Relaxed structures: Ga4P3As

Hydrostatic pressure was applied to Ga4P3As. The atoms and the lattice relaxed at each pressure.

Ga4P3As (Amm2), relaxed in PBE+D3 (VASP):
{"group": "Amm2", "cell": {"a": 3.91, "b": 7.818, "c": 11.045}, "sites": [["As", "2a", 0, 0, 0.1252], ["Ga", "2b", 0.5, 0, 0.5004], ["Ga", "2b", 0.5, 0, 0.9949], ["Ga", "4d", 0, 0.2447, 0.7523], ["P", "2a", 0, 0, 0.625], ["P", "4e", 0.5, 0.2498, 0.375]]}

Ga4P3As (Amm2), at 1.5 GPa, relaxed in PBE (our DFT code):
{"group": "Amm2", "cell": {"a": 3.911, "b": 7.819, "c": 11.048}, "sites": [["As", "2a", 0, 0, 0.1252], ["Ga", "2b", 0.5, 0, 0.5004], ["Ga", "2b", 0.5, 0, 0.9951], ["Ga", "4d", 0, 0.2449, 0.7523], ["P", "2a", 0, 0, 0.6249], ["P", "4e", 0.5, 0.2497, 0.375]]}

Ga4P3As (Amm2), at 3 GPa, relaxed in PBE (our DFT code):
{"group": "Amm2", "cell": {"a": 3.887, "b": 7.772, "c": 10.982}, "sites": [["As", "2a", 0, 0, 0.1253], ["Ga", "2b", 0.5, 0, 0.5004], ["Ga", "2b", 0.5, 0, 0.995], ["Ga", "4d", 0, 0.2448, 0.7523], ["P", "2a", 0, 0, 0.6249], ["P", "4e", 0.5, 0.2496, 0.375]]}

Ga4P3As (Amm2), at 3 GPa, relaxed in r2SCAN (our DFT code):
{"group": "Amm2", "cell": {"a": 3.851, "b": 7.7, "c": 10.881}, "sites": [["As", "2a", 0, 0, 0.1252], ["Ga", "2b", 0.5, 0, 0.5003], ["Ga", "2b", 0.5, 0, 0.9953], ["Ga", "4d", 0, 0.2451, 0.7522], ["P", "2a", 0, 0, 0.6249], ["P", "4e", 0.5, 0.2497, 0.375]]}

Ga4P3As (Amm2), at 6 GPa, relaxed in PBE (our DFT code):
{"group": "Amm2", "cell": {"a": 3.845, "b": 7.689, "c": 10.863}, "sites": [["As", "2a", 0, 0, 0.1253], ["Ga", "2b", 0.5, 0, 0.5004], ["Ga", "2b", 0.5, 0, 0.9949], ["Ga", "4d", 0, 0.2447, 0.7523], ["P", "2a", 0, 0, 0.6248], ["P", "4e", 0.5, 0.2494, 0.375]]}

Ga4P3As (Amm2), at 6 GPa, relaxed in PBE+D3 (VASP):
{"group": "Amm2", "cell": {"a": 3.823, "b": 7.644, "c": 10.798}, "sites": [["As", "2a", 0, 0, 0.1255], ["Ga", "2b", 0.5, 0, 0.5003], ["Ga", "2b", 0.5, 0, 0.9947], ["Ga", "4d", 0, 0.2444, 0.7524], ["P", "2a", 0, 0, 0.6247], ["P", "4e", 0.5, 0.2494, 0.375]]}

Ga4P3As (Amm2), at 6 GPa, relaxed in r2SCAN (our DFT code):
{"group": "Amm2", "cell": {"a": 3.814, "b": 7.625, "c": 10.776}, "sites": [["As", "2a", 0, 0, 0.1253], ["Ga", "2b", 0.5, 0, 0.5004], ["Ga", "2b", 0.5, 0, 0.9952], ["Ga", "4d", 0, 0.245, 0.7522], ["P", "2a", 0, 0, 0.6248], ["P", "4e", 0.5, 0.2495, 0.375]]}
